HfZr2Pt2NiAl3 (Cm)

HfZr2Pt2NiAl3 was modelled from HfZr2Pt2NiAl3 (Amm2) by rearranging the Zr and Hf atoms into a pattern of space group Cm.

How was it computed?
Our DFT code relaxed the cell in r2SCAN, with our DFT code's soft PAW datasets, plane waves to 500 eV, Gaussian smearing of 0.1 eV. That geometry also served for the hybrid HSE06 (our DFT code). A copy was also relaxed with PBEsol (our DFT code).

Computing times, on virtual CPUs of a shared AMD EPYC server
Method | k-points | One run
r2SCAN (our DFT code) | 6×6×6 | 3.5 min on 2 CPUs
r2SCAN (VASP) | 6×6×6 | not given
PBEsol (our DFT code) | 6×6×6 | 2.4 min on 2 CPUs
r2SCAN (our DFT code, second run) | 6×6×6 | 2.6 min on 2 CPUs
HSE06 (our DFT code) | 6×6×6 | 2.2 min on 16 CPUs
HSE12s (our DFT code) | 6×6×6 | 2.6 min on 16 CPUs
One run is the wall time to compute the 18-atom cell from scratch, at fixed geometry with those k-points, plus any analysis of its bands, orbitals and charges, which differs between methods.

The properties listed below are for a state with no moment on Ni. HSE06 tends to make a metal's bands too wide and its moments too large, so a GGA is often nearer to measurement. The density of states is a broadened average over interpolated bands, and can be 20% or more from the value at the Fermi level itself.

Where are the atoms?
data_HfZr2Pt2NiAl3
_symmetry_space_group_name_H-M 'Cm'
_symmetry_Int_Tables_number 8
_cell_length_a 14.09
_cell_length_b 7.075
_cell_length_c 7.083
_cell_angle_alpha 90
_cell_angle_beta 120.08
_cell_angle_gamma 90
loop_
_atom_site_label
_atom_site_fract_x
_atom_site_fract_y
_atom_site_fract_z
Al1 0.0002 0.2733 0.643
Al2 0.3788 0.2639 0.1508
Al3 0.1213 0.2378 0.3933
Ni1 0.0005 0 0.4198
Ni2 0.5006 0 0.3846
Zr1 0.8065 0 0.4223
Zr2 0.2921 0 0.365
Zr3 0.1934 0 0.8092
Hf1 0.7069 0 0.7795
Zr4 0.0006 0 0.9775
Hf2 0.4994 0 0.0127
Pt1 0.332 0.2227 0.7261
Pt2 0.1677 0.2814 0.059

What does the calculation predict?
Formation energy (eV/atom): r2SCAN gives −0.994, PBEsol gives −0.931
Volume per atom (Å³): r2SCAN gives 16.97, PBEsol gives 16.70
Density of states within 0.4 eV of E_F (states/eV per atom): r2SCAN gives 0.41, HSE06 gives 0.32, PBEsol gives 0.47

It has no band gap in r2SCAN. It has none in HSE06 or HSE12s either.

What is known of its stability?
At 0 K, the machine-learned potential SevenNet-l3i5 finds no imaginary vibration at the zone centre.